Computed properties of Ag2CoI4 (P-42m)

This crystal was modelled from Ag2MnI4 (P-42m) by replacing Mn by Co.

Method
We optimised the atoms and lattice with plane-wave rVV10 in our DFT code, keeping the symmetry. We then ran the hybrid HSE06 (our DFT code) on the result. For comparison we relaxed it with r2SCAN+rVV10 (our DFT code).

Computing times, on virtual CPUs of a shared AMD EPYC server
Method | k-points | One run
rVV10 (our DFT code) | 6×6×6 | 2 min on 1 CPU
r2SCAN+rVV10 (our DFT code) | 6×6×6 | 91 s on 2 CPUs
HSE06 (our DFT code) | 6×6×6 | 64 s on 16 CPUs
HSE06 (VASP) | 3×3×4 | not given
PBEsol+DMFT (w2dynamics) | 6×6×6 | not given
One run is the wall time to compute the 7-atom cell from scratch, at fixed geometry with those k-points, plus any analysis of its bands, orbitals and charges, which differs between methods. DMFT's k-points and times are for primitive cells, which can have fewer atoms, and one run covers its bands and all the iterations of its loop.

Spin-orbit coupling is left out of the properties listed below, though the crystal holds I. The formation energy's elemental references include the I2 molecule. Bulk Ag2CoI4 was computed with parallel spins. At its relaxed geometry under rVV10, the lower of two antiparallel starts ends within 15 meV per magnetic atom, so the true order is left open. The geometry comes from the rVV10 functional, which tends to make lattice constants too large, by up to about 3%.

Structure
The crystal is tetragonal (P-42m). Its primitive cell in extended XYZ format, in Å:
7
Lattice="6.6691 0 0 0 6.6691 0 0 0 5.739" pbc="T T T"
Co 0 0 0
Ag 3.335 0 0
Ag 0 3.335 0
I 1.523 1.523 1.582
I 1.523 5.146 4.157
I 5.146 5.146 1.582
I 5.146 1.523 4.157

Properties
Property | Method and value
Band gap (eV) | rVV10 gives 0.59, HSE06 gives 2.62, r2SCAN+rVV10 gives 1.34
Formation energy (eV/atom) | rVV10 gives −0.375, r2SCAN+rVV10 gives −0.450
Spin moment per atom (μB) | rVV10 gives 0.43, HSE06 gives 0.43, r2SCAN+rVV10 gives 0.43
Volume per atom (Å³) | rVV10 gives 36.46, r2SCAN+rVV10 gives 36.11
Bulk modulus (GPa) | rVV10 gives 11, r2SCAN+rVV10 gives 10

In rVV10 the valence edge is mainly I p and Co d; the conduction edge is mainly Co d. BEEF-vdW in the program VASP disagrees on the volume per atom, giving 42.63 Å³. Dynamical mean-field theory (PBEsol+DMFT in w2dynamics; U = 8.1 eV and J = 0.88 eV on Co d; a static U of 3 eV on I p) describes the paramagnet at 600 K. Such results depend on U and J, and a gap is typically 0.6 eV off. The paramagnet is an insulator, whose gap is set by a wide band with few states. It has a gap of about 2.8 eV and unscreened d moments of up to 2.9 μB.

Stability
At 0 K, rVV10 finds no imaginary vibration at the zone centre.